Relaxed structures: PdNiGeSi

Films of PdNiGeSi with (100) faces were cut to different thicknesses. Each has the bulk's composition, and bare surfaces. Indices refer to the conventional cell of the ordered crystal (Pmn21). The in-plane lattice was held at the bulk's, and all atoms relaxed.

PdNiGeSi (Pmn21), relaxed in PBE (VASP):
{"group": "Pmn2_1", "cell": {"a": 3.477, "b": 5.535, "c": 6.016}, "sites": [["Ge", "2a", 0, 0.9233, 0.4154], ["Ni", "2a", 0, 0.2646, 0.6913], ["Pd", "2a", 0, 0.7466, 0.8125], ["Si", "2a", 0, 0.4383, 0.0808]]}

The (100) surface of PdNiGeSi (Pmn21), 3.5 Å film, relaxed in PBE (VASP):
8
Lattice="5.5355 0 0 0 6.0163 0 0 0 14.7384" pbc="T T F"
Ge 0.224 3.396 6.236
Pd 1.256 1.057 6.534
Ni 4.199 1.723 6.883
Si 3.143 5.857 7.248
Si 2.392 2.849 7.49
Ni 1.337 4.731 7.856
Pd 4.279 4.065 8.205
Ge 5.311 0.387 8.503

The (100) surface of PdNiGeSi (Pmn21), 5.2 Å film, relaxed in PBE (VASP):
12
Lattice="5.5355 0 0 0 6.0163 0 0 0 16.4769" pbc="T T F"
Pd 1.345 1.143 6.48
Ge 0.352 3.432 6.572
Si 3.187 5.752 6.713
Ni 4.074 1.812 6.87
Ge 5.314 0.397 8.238
Si 2.33 2.506 8.238
Pd 4.093 4.114 8.238
Ni 1.497 4.802 8.238
Ni 4.074 1.812 9.607
Si 3.187 5.752 9.764
Ge 0.352 3.432 9.905
Pd 1.345 1.143 9.997

The (100) surface of PdNiGeSi (Pmn21), 7.0 Å film, relaxed in PBE (VASP):
16
Lattice="5.5355 0 0 0 6.0163 0 0 0 18.2153" pbc="T T F"
Ge 0.389 3.483 6.492
Pd 1.303 1.127 6.556
Si 3.157 5.754 6.747
Ni 4.092 1.812 6.831
Si 2.365 2.529 8.172
Pd 4.104 4.122 8.206
Ge 5.219 0.426 8.305
Ni 1.474 4.812 8.258
Ge 0.316 3.434 9.91
Pd 1.431 1.114 10.009
Ni 4.062 1.804 9.957
Si 3.171 5.537 10.043
Ni 1.443 4.82 11.384
Si 2.379 2.746 11.468
Ge 5.147 0.475 11.724
Pd 4.233 4.135 11.66
